Relaxed structures: Hf4CrN3

The amount of Ti in Hf4CrN3 was varied, by putting it in place of one Hf atom (3-fold site) in cells of 48 and 16 atoms. In each cell the atoms and the lattice relaxed.

Ti substituting for Hf (3-fold site) in Hf4CrN3 (P63/mmc), 4.17% Ti, spin-polarized, relaxed in PBEsol:
{"group": "P31m", "cell": {"a": 5.447, "c": 24.343}, "sites": [["Cr", "3c", 0, 0.3291, 0.2504], ["Cr", "3c", 0, 0.7661, 0.7473], ["Hf", "1a", 0, 0, 0.1609], ["Hf", "1a", 0, 0, 0.3399], ["Hf", "1a", 0, 0, 0.8451], ["Hf", "2b", "1/3", "2/3", 0.1619], ["Hf", "2b", "1/3", "2/3", 0.3388], ["Hf", "2b", "1/3", "2/3", 0.6655], ["Hf", "2b", "1/3", "2/3", 0.8336], ["Hf", "3c", 0, 0.3348, 0.054], ["Hf", "3c", 0, 0.3351, 0.4468], ["Hf", "3c", 0, 0.6631, 0.5562], ["Hf", "3c", 0, 0.6633, 0.9446], ["N", "1a", 0, 0, 0.5009], ["N", "1a", 0, 0, 0.9999], ["N", "2b", "1/3", "2/3", 0.5009], ["N", "2b", "1/3", "2/3", 0.9996], ["N", "3c", 0, 0.3353, 0.6095], ["N", "3c", 0, 0.3405, 0.8913], ["N", "3c", 0, 0.6667, 0.3942], ["N", "3c", 0, 0.6667, 0.1066], ["Ti", "1a", 0, 0, 0.6503]]}

Ti substituting for Hf (3-fold site) in Hf4CrN3 (P63/mmc), 12.5% Ti, spin-polarized, relaxed in PBEsol:
16
Lattice="3.1323 0 0 -1.5661 2.7126 0 0 0 24.1951" pbc="T T T"
Hf 0 1.808 1.285
N 1.566 0.904 2.576
Hf 0 0 3.916
Cr 0 1.808 6.068
Hf 0 0 8.23
N 1.566 0.904 9.567
Hf 0 1.808 10.846
N 0 0 12.181
Hf 1.566 0.904 13.532
N 0 1.808 14.812
Ti 0 0 15.955
Cr 1.566 0.904 18.021
Hf 0 0 20.183
N 0 1.808 21.524
Hf 1.566 0.904 22.814
N 0 0 24.147
